Relaxed structures: NiFe

A uniaxial stress strained NiFe along [0001]. Positive strain is tensile. Indices refer to the conventional cell of the ordered crystal (R-3m). On the cubic axes of the simpler crystal in which Fe and Ni aren't told apart, [0001] is of the type <111>. The atoms and the rest of the lattice relaxed, so that the only stress is the imposed one.

NiFe (R-3m), -1% uniaxial strain along [0001], spin-polarized, relaxed in PBEsol (VASP):
{"group": "R-3m", "cell": {"a": 2.478, "c": 12.086}, "sites": [["Fe", "3b", 0, 0, 0.5], ["Ni", "3a", 0, 0, 0]]}

NiFe (R-3m), -0.5% uniaxial strain along [0001], spin-polarized, relaxed in PBEsol (VASP):
{"group": "R-3m", "cell": {"a": 2.475, "c": 12.147}, "sites": [["Fe", "3b", 0, 0, 0.5], ["Ni", "3a", 0, 0, 0]]}

NiFe (R-3m), +0.5% uniaxial strain along [0001], spin-polarized, relaxed in PBEsol (VASP):
{"group": "R-3m", "cell": {"a": 2.47, "c": 12.269}, "sites": [["Fe", "3b", 0, 0, 0.5], ["Ni", "3a", 0, 0, 0]]}

NiFe (R-3m), +1% uniaxial strain along [0001], spin-polarized, relaxed in PBEsol (VASP):
{"group": "R-3m", "cell": {"a": 2.467, "c": 12.33}, "sites": [["Fe", "3b", 0, 0, 0.5], ["Ni", "3a", 0, 0, 0]]}

NiFe (R-3m), +1% uniaxial strain along [0001], other dimensions held, spin-polarized, relaxed in PBEsol (VASP):
{"group": "R-3m", "cell": {"a": 2.472, "c": 12.33}, "sites": [["Fe", "3b", 0, 0, 0.5], ["Ni", "3a", 0, 0, 0]]}
